Relaxed structures: CsRb3Cd4O2Se4

In CsRb3Cd4O2Se4, every Se atom was replaced by S or Te. Each began in the structure of CsRb3Cd4O2Se4, and the atoms and the lattice relaxed within its symmetry.

CsRb3Cd4O2Se4 (P1), relaxed in r2SCAN (VASP):
14
Lattice="6.6586 -2.1642 0.0689 2.4479 2.1598 6.8445 0.0013 -8.6527 0.0037" pbc="T T T"
Cd 2.063 -8.653 0.529
Cd 2.064 -4.327 0.539
Se 2.994 -6.501 1.84
Se 3.009 -2.15 1.833
Rb 6.084 -8.656 2.058
Cs 6.029 -4.324 2.136
Rb 3.029 -4.33 4.849
Rb 3.036 -0.002 4.847
Se 6.097 -6.507 5.085
Se 6.116 -2.157 5.112
Cd 7.045 -4.346 6.382
Cd 7.051 0.01 6.385
O 2.465 -6.438 6.798
O 2.461 -2.219 6.805

CsRb3Cd4O2S4 (P1), relaxed in PBEsol (VASP):
14
Lattice="6.4811 -2.0761 0.0541 2.3699 2.0727 6.5969 0.0013 -8.3005 0.0026" pbc="T T T"
Cd 2.055 -8.303 0.529
Cd 2.056 -4.149 0.533
S 2.933 -6.233 1.741
S 2.943 -2.067 1.74
Rb 5.934 -8.303 2.034
Cs 5.878 -4.149 2.101
Rb 2.924 -4.154 4.608
Rb 2.933 -0.001 4.607
S 5.907 -6.24 4.922
S 5.925 -2.069 4.942
Cd 6.796 -4.165 6.125
Cd 6.802 0.008 6.129
O 2.387 -6.182 6.552
O 2.383 -2.122 6.555

CsRb3Cd4O2Te4 (P1), relaxed in PBEsol (VASP):
14
Lattice="6.8193 -2.2506 0.0585 2.4947 2.2464 7.0224 0.0011 -8.9989 0.0036" pbc="T T T"
Cd 2.061 -8.997 0.525
Cd 2.063 -4.502 0.545
Te 3.076 -2.234 1.943
Rb 6.23 -9.002 1.954
Te 3.067 -6.764 1.951
Cs 6.174 -4.497 2.034
Te 6.236 -6.765 5.134
Rb 3.093 -4.501 5.118
Rb 3.097 -0.005 5.119
Te 6.253 -2.245 5.165
Cd 7.255 -4.52 6.548
Cd 7.259 0.011 6.551
O 2.509 -6.69 6.982
O 2.507 -2.312 6.99

CsRb3Cd4O2S4 (P1), held on the lattice of CsRb3Cd4O2Se4, relaxed in r2SCAN (VASP):
14
Lattice="6.6587 -2.164 0.0699 2.4488 2.1594 6.8455 0.0012 -8.6521 0.0041" pbc="T T T"
Cd 2.086 -8.653 0.516
Cd 2.088 -4.325 0.517
S 2.96 -6.496 1.702
S 2.971 -2.155 1.693
Rb 6.104 -8.654 2.069
Cs 6.029 -4.324 2.197
Rb 3.003 -4.334 4.839
Rb 3.022 -0.001 4.832
S 6.144 -6.501 5.216
S 6.162 -2.162 5.234
Cd 7.026 -4.34 6.399
Cd 7.031 0.004 6.393
O 2.465 -6.443 6.802
O 2.462 -2.216 6.806

CsRb3Cd4O2S4 (P1), held on the lattice of CsRb3Cd4O2Se4, relaxed in PBEsol (VASP):
14
Lattice="6.5935 -2.1402 0.0546 2.4102 2.1365 6.7694 0.001 -8.5575 0.0031" pbc="T T T"
Cd 2.082 -8.56 0.51
Cd 2.082 -4.276 0.511
S 2.941 -6.423 1.688
S 2.951 -2.134 1.683
Rb 6.056 -8.559 2.015
Cs 5.98 -4.278 2.14
Rb 2.949 -4.284 4.797
Rb 2.964 0 4.794
S 6.062 -6.428 5.136
S 6.077 -2.139 5.149
Cd 6.927 -4.29 6.313
Cd 6.932 0.003 6.309
O 2.425 -6.377 6.73
O 2.423 -2.185 6.732
